Relaxed structures: CdS

In CdS, every S atom was replaced by Se or Te. Each began in the structure of CdS, and the atoms and the lattice relaxed within its symmetry.

CdS (F-43m), relaxed in optB88-vdW (SIESTA):
{"group": "F-43m", "cell": {"a": 5.93}, "sites": [["Cd", "4a", 0, 0, 0], ["S", "4d", 0.25, 0.25, 0.75]]}

CdTe (F-43m), relaxed in optB88-vdW (SIESTA):
{"group": "F-43m", "cell": {"a": 6.612}, "sites": [["Cd", "4a", 0, 0, 0], ["Te", "4d", 0.25, 0.25, 0.75]]}

CdSe (F-43m), held on the lattice of CdS, relaxed in LDA (GPAW):
{"group": "F-43m", "cell": {"a": 5.749}, "sites": [["Cd", "4a", 0, 0, 0], ["Se", "4d", 0.25, 0.25, 0.75]]}

CdSe (F-43m), held on the lattice of CdS, relaxed in optB88-vdW (SIESTA):
{"group": "F-43m", "cell": {"a": 5.93}, "sites": [["Cd", "4a", 0, 0, 0], ["Se", "4d", 0.25, 0.25, 0.75]]}
